Relaxed structures: NaAgO

A uniaxial stress strained NaAgO along [001]. Positive strain is tensile. The atoms and the rest of the lattice relaxed, so that the only stress is the imposed one.

NaAgO (I4/mmm), relaxed in PBE (VASP):
{"group": "I4/mmm", "cell": {"a": 9.557, "c": 4.693}, "sites": [["Ag", "8h", 0.1569, 0.1569, 0.5], ["Na", "8i", 0, 0.3391, 0], ["O", "8j", 0, 0.308, 0.5]]}

NaAgO (I4/mmm), -2% uniaxial strain along [001], relaxed in PBE (VASP):
{"group": "I4/mmm", "cell": {"a": 9.593, "c": 4.599}, "sites": [["Ag", "8h", 0.1566, 0.1566, 0.5], ["Na", "8i", 0, 0.3397, 0], ["O", "8j", 0, 0.3071, 0.5]]}

NaAgO (I4/mmm), -1% uniaxial strain along [001], relaxed in PBE (VASP):
{"group": "I4/mmm", "cell": {"a": 9.575, "c": 4.646}, "sites": [["Ag", "8h", 0.1568, 0.1568, 0.5], ["Na", "8i", 0, 0.3393, 0], ["O", "8j", 0, 0.3076, 0.5]]}

NaAgO (I4/mmm), +1% uniaxial strain along [001], relaxed in PBE (VASP):
{"group": "I4/mmm", "cell": {"a": 9.54, "c": 4.74}, "sites": [["Ag", "8h", 0.157, 0.157, 0.5], ["Na", "8i", 0, 0.3388, 0], ["O", "8j", 0, 0.3084, 0.5]]}

NaAgO (I4/mmm), +2% uniaxial strain along [001], relaxed in PBE (VASP):
{"group": "I4/mmm", "cell": {"a": 9.524, "c": 4.787}, "sites": [["Ag", "8h", 0.1571, 0.1571, 0.5], ["Na", "8i", 0, 0.3386, 0], ["O", "8j", 0, 0.3088, 0.5]]}

NaAgO (I4/mmm), +2% uniaxial strain along [001], other dimensions held, relaxed in PBE (VASP):
{"group": "I4/mmm", "cell": {"a": 9.557, "c": 4.787}, "sites": [["Ag", "8h", 0.1568, 0.1568, 0.5], ["Na", "8i", 0, 0.3389, 0], ["O", "8j", 0, 0.3083, 0.5]]}
